Relaxed structures: TaTi2Al6

In TaTi2Al6, every Al atom was replaced by Si or Co. Each began in the structure of TaTi2Al6, and the atoms and the lattice relaxed within its symmetry.

TaTi2Co6 (C222), spin-polarized, unstable to distortion according to a learned potential, relaxed in PBEsol (VASP):
{"group": "C222", "cell": {"a": 4.413, "b": 7.823, "c": 6.267}, "sites": [["Co", "4h", 0, 0.1673, 0.5], ["Co", "8l", 0.2474, 0.4144, 0.8415], ["Ta", "2c", 0, 0.5, 0.5], ["Ti", "4k", 0.25, 0.25, 0.1698]]}

TaTi2Si6 (C222), held on the lattice of TaTi2Al6, relaxed in r2SCAN (VASP):
{"group": "C222", "cell": {"a": 5.025, "b": 8.539, "c": 6.965}, "sites": [["Si", "4h", 0, 0.1651, 0.5], ["Si", "8l", 0.2342, 0.079, 0.8335], ["Ta", "2c", 0, 0.5, 0.5], ["Ti", "4k", 0.25, 0.25, 0.1688]]}

TaTi2Si6 (C222), held on the lattice of TaTi2Al6, relaxed in PBEsol (VASP):
{"group": "C222", "cell": {"a": 4.99, "b": 8.539, "c": 6.962}, "sites": [["Si", "4h", 0, 0.1653, 0.5], ["Si", "8l", 0.2377, 0.0802, 0.834], ["Ta", "2c", 0, 0.5, 0.5], ["Ti", "4k", 0.25, 0.25, 0.1683]]}
